Crystal record: Li4InH4 (I4/m)

Li4InH4 was derived from Li4RhH4 (I4/m) by replacing Rh by In.

How was it computed?
PBEsol: plane-wave DFT (GPAW), gave the structure
PET-OMat-S: machine-learned potential, relaxed for itself

Computing times, on virtual CPUs of a shared server
Method | k-points | Work | Runs | Total CPU time
PBEsol (GPAW) | 9×9×9 | 5 cells of 9 atoms, relaxed | 39 | 1.9 h
PET-OMat-S | n/a | 5 cells of 9 atoms, relaxed, some with phonons and elastic constants | 140 | 2.7 min
This crystal was computed as one of a series. A total includes any relaxation, mostly from another method's geometry, and further runs for band edges, spin states, other properties or references, whose cells and meshes can differ.

A machine-learned potential finds that this structure, once disturbed, distorts and gains at least 20 meV per atom. The density of states is a broadened average over interpolated bands, and can be 20% or more from the value at the Fermi level itself.

Where are the atoms?
The crystal is tetragonal (I4/m). Its primitive cell in JSON:
{"lattice_angstrom": [[-3.51, 3.51, 1.9049], [3.51, -3.51, 1.9049], [3.51, 3.51, -1.9049]], "species": ["H", "H", "H", "H", "Li", "Li", "Li", "Li", "In"], "fractional": [[0.3344, 0.1285, 0.4629], [0.6656, 0.8715, 0.5371], [0.1285, 0.6656, 0.7941], [0.8715, 0.3344, 0.2059], [0.1854, 0.3894, 0.5748], [0.8146, 0.6106, 0.4252], [0.3894, 0.8146, 0.2039], [0.6106, 0.1854, 0.7961], [0.0, 0.0, 0.0]]}

What does the calculation predict?
Property | PBEsol | PET-OMat-S
Formation energy (eV/atom) | −0.233 | −0.237
Volume per atom (Å³) | 10.43 | 10.64
Bulk modulus (GPa) | n/a | 37
Density of states at E_F (states/eV per atom) | 0.10 | n/a

It has no band gap in PBEsol, and the states at the Fermi level are mainly In p and Li p.

What is known of its stability?
At 0 K, PET-OMat-S finds it unstable, with imaginary vibration in a supercell of 72 atoms (down to 111i cm⁻¹).